Crystal record: Ta2NbWO6 (R3)

This crystal was modelled from Nb3WO6 (R3; itself made from V3MoO6 by substitution) by replacing 66.7% of the Nb by Ta in an ordered pattern.

How was it computed?
The geometry is from r2SCAN (our DFT code, 500 eV cutoff) under symmetry constraints. Values from the hybrid HSE06 (our DFT code) and the machine-learned potential PET-MAD-S 1.6 follow a separate relaxation.

Computing times, on virtual CPUs of a shared AMD EPYC server
Method | k-points | One run
r2SCAN (our DFT code) | 8×8×8 | 1.7 min on 1 CPU
MGGAC (VASP) | 8×8×8 | not given
HSE06 (our DFT code) | 8×8×8 | 92 s on 8 CPUs
PET-MAD-S 1.6 | n/a | under 1 s on 1 CPU
PBEsol+DMFT (w2dynamics) | 8×8×8 | not given
One run is the wall time to compute the 10-atom cell from scratch, at fixed geometry with those k-points, plus any analysis of its bands, orbitals and charges, which differs between methods. DMFT's k-points and times are for primitive cells, which can have fewer atoms, and one run covers its bands and all the iterations of its loop.

HSE06 tends to make a metal's bands too wide and its moments too large, so a GGA is often nearer to measurement. The density of states is a broadened average over interpolated bands, and can be 20% or more from the value at the Fermi level itself.

What does the calculation predict?
Method | Formation energy (eV/atom) | Volume per atom (Å³) | Bulk modulus (GPa) | Density of states within 0.4 eV of E_F (states/eV per atom)
r2SCAN | −2.115 | 11.26 | n/a | 0.57
HSE06 | −1.922 | 11.15 | n/a | 0.43
PET-MAD-S 1.6 | n/a | 11.34 | 238 | n/a

It has no band gap in r2SCAN, and the states at the Fermi level are mainly Ta d, Nb d and W d. It has none in HSE06 either. Dynamical mean-field theory (PBEsol+DMFT in w2dynamics; U = 3.1 eV and J = 0.48 eV on Nb d; a static U of 8 eV on O p) describes the paramagnet at 600 K. Such results depend on U and J, and some true Mott insulators stay metals. The paramagnet is a Fermi liquid. It has a mass enhancement of 1.1 and no large unscreened d moment.

What is known of its stability?
At 0 K, r2SCAN finds it unstable, with imaginary vibration at the zone centre (down to 69i cm⁻¹).

Where are the atoms?
Trigonal, R3 (No. 146, hexagonal axes), with a = 4.828 Å, c = 16.735 Å
O 9b (0.3422, 0.3296, 0.0834), 9b (0.3325, 0.0007, 0.2501)
Nb 3a (0, 0, 0.3369)
Ta 3a (0, 0, 0.1636), 3a (0, 0, 0.6629)
W 3a (0, 0, 0.8363)